Relaxed structures: Mg6S2Se3Te

In Mg6S2Se3Te, one Se atom in 12 (site 1 of 3) was replaced by Cl or Br. All runs used one cell of 48 atoms, in which the atoms and the lattice relaxed.

Cl substituting for Se (site 1 of 3) in Mg6S2Se3Te (P3m1), 1 in 12, spin-polarized, relaxed in r2SCAN (VASP):
{"group": "P3m1", "cell": {"a": 8.395, "c": 20.554}, "sites": [["Cl", "1a", 0, 0, 0.4421], ["Mg", "1a", 0, 0, 0.3156], ["Mg", "1a", 0, 0, 0.6832], ["Mg", "1b", "1/3", "2/3", 0.003], ["Mg", "1b", "1/3", "2/3", 0.4917], ["Mg", "1c", "2/3", "1/3", 0.1533], ["Mg", "1c", "2/3", "1/3", 0.8499], ["Mg", "3d", 0.1667, 0.3334, 0.8504], ["Mg", "3d", 0.1667, 0.3334, 0.1533], ["Mg", "3d", 0.3336, 0.1668, 0.0031], ["Mg", "3d", 0.3421, 0.1711, 0.4899], ["Mg", "3d", 0.5006, 0.0012, 0.3209], ["Mg", "3d", 0.5015, 0.0029, 0.6838], ["S", "1b", "1/3", "2/3", 0.122], ["S", "1c", "2/3", "1/3", 0.9694], ["S", "3d", 0.1666, 0.3331, 0.9697], ["S", "3d", 0.3331, 0.1666, 0.1221], ["Se", "1a", 0, 0, 0.8079], ["Se", "1c", "2/3", "1/3", 0.2794], ["Se", "3d", 0.0003, 0.5002, 0.8086], ["Se", "3d", 0.002, 0.501, 0.4466], ["Se", "3d", 0.1671, 0.3343, 0.28], ["Te", "1b", "1/3", "2/3", 0.6268], ["Te", "3d", 0.3326, 0.1663, 0.6237]]}

Cl substituting for Se (site 1 of 3) in Mg6S2Se3Te (P3m1), 1 in 12, spin-polarized, relaxed in PBEsol (VASP):
{"group": "P3m1", "cell": {"a": 8.39, "c": 20.512}, "sites": [["Cl", "1a", 0, 0, 0.4429], ["Mg", "1a", 0, 0, 0.3154], ["Mg", "1a", 0, 0, 0.6835], ["Mg", "1b", "1/3", "2/3", 0.0033], ["Mg", "1b", "1/3", "2/3", 0.4918], ["Mg", "1c", "2/3", "1/3", 0.1522], ["Mg", "1c", "2/3", "1/3", 0.8508], ["Mg", "3d", 0.1667, 0.3333, 0.1524], ["Mg", "3d", 0.1667, 0.3333, 0.851], ["Mg", "3d", 0.3334, 0.1667, 0.0032], ["Mg", "3d", 0.3415, 0.1707, 0.4893], ["Mg", "3d", 0.5008, 0.0015, 0.3203], ["Mg", "3d", 0.5015, 0.0029, 0.684], ["S", "1b", "1/3", "2/3", 0.1224], ["S", "1c", "2/3", "1/3", 0.9704], ["S", "3d", 0.1666, 0.3333, 0.9705], ["S", "3d", 0.333, 0.1665, 0.1223], ["Se", "1a", 0, 0, 0.8085], ["Se", "1c", "2/3", "1/3", 0.2786], ["Se", "3d", 0.0001, 0.5, 0.8091], ["Se", "3d", 0.0025, 0.5012, 0.4462], ["Se", "3d", 0.1672, 0.3344, 0.2794], ["Te", "1b", "1/3", "2/3", 0.6268], ["Te", "3d", 0.3326, 0.1663, 0.6235]]}

Br substituting for Se (site 1 of 3) in Mg6S2Se3Te (P3m1), 1 in 12, spin-polarized, relaxed in r2SCAN (VASP):
{"group": "P3m1", "cell": {"a": 8.399, "c": 20.561}, "sites": [["Br", "1a", 0, 0, 0.4463], ["Mg", "1a", 0, 0, 0.3112], ["Mg", "1a", 0, 0, 0.6846], ["Mg", "1b", "1/3", "2/3", 0.0028], ["Mg", "1b", "1/3", "2/3", 0.4911], ["Mg", "1c", "2/3", "1/3", 0.1518], ["Mg", "1c", "2/3", "1/3", 0.851], ["Mg", "3d", 0.0016, 0.5008, 0.6848], ["Mg", "3d", 0.1663, 0.3327, 0.8504], ["Mg", "3d", 0.1668, 0.3336, 0.1521], ["Mg", "3d", 0.3333, 0.1667, 0.0024], ["Mg", "3d", 0.3566, 0.1783, 0.4928], ["Mg", "3d", 0.5012, 0.0024, 0.3196], ["S", "1b", "1/3", "2/3", 0.1218], ["S", "1c", "2/3", "1/3", 0.9702], ["S", "3d", 0.1669, 0.3337, 0.9697], ["S", "3d", 0.3328, 0.1664, 0.1215], ["Se", "1a", 0, 0, 0.8087], ["Se", "1c", "2/3", "1/3", 0.2781], ["Se", "3d", 0.0026, 0.5013, 0.4455], ["Se", "3d", 0.1677, 0.3353, 0.2791], ["Se", "3d", 0.5001, 0.0002, 0.8091], ["Te", "1b", "1/3", "2/3", 0.6251], ["Te", "3d", 0.3333, 0.1666, 0.6254]]}

Br substituting for Se (site 1 of 3) in Mg6S2Se3Te (P3m1), 1 in 12, spin-polarized, relaxed in PBEsol (VASP):
{"group": "P3m1", "cell": {"a": 8.402, "c": 20.556}, "sites": [["Br", "1a", 0, 0, 0.4446], ["Mg", "1a", 0, 0, 0.31], ["Mg", "1a", 0, 0, 0.6849], ["Mg", "1b", "1/3", "2/3", 0.0026], ["Mg", "1b", "1/3", "2/3", 0.4917], ["Mg", "1c", "2/3", "1/3", 0.1516], ["Mg", "1c", "2/3", "1/3", 0.8512], ["Mg", "3d", 0.1667, 0.3334, 0.8514], ["Mg", "3d", 0.167, 0.3339, 0.1511], ["Mg", "3d", 0.3335, 0.1668, 0.0031], ["Mg", "3d", 0.3547, 0.1774, 0.4918], ["Mg", "3d", 0.5005, 0.001, 0.685], ["Mg", "3d", 0.5008, 0.0017, 0.3193], ["S", "1b", "1/3", "2/3", 0.1214], ["S", "1c", "2/3", "1/3", 0.9705], ["S", "3d", 0.1665, 0.3331, 0.9707], ["S", "3d", 0.3332, 0.1666, 0.122], ["Se", "1a", 0, 0, 0.8094], ["Se", "1c", "2/3", "1/3", 0.2781], ["Se", "3d", 0.0001, 0.5001, 0.8096], ["Se", "3d", 0.0036, 0.5018, 0.4454], ["Se", "3d", 0.1681, 0.3361, 0.2781], ["Te", "1b", "1/3", "2/3", 0.6264], ["Te", "3d", 0.3328, 0.1664, 0.6251]]}
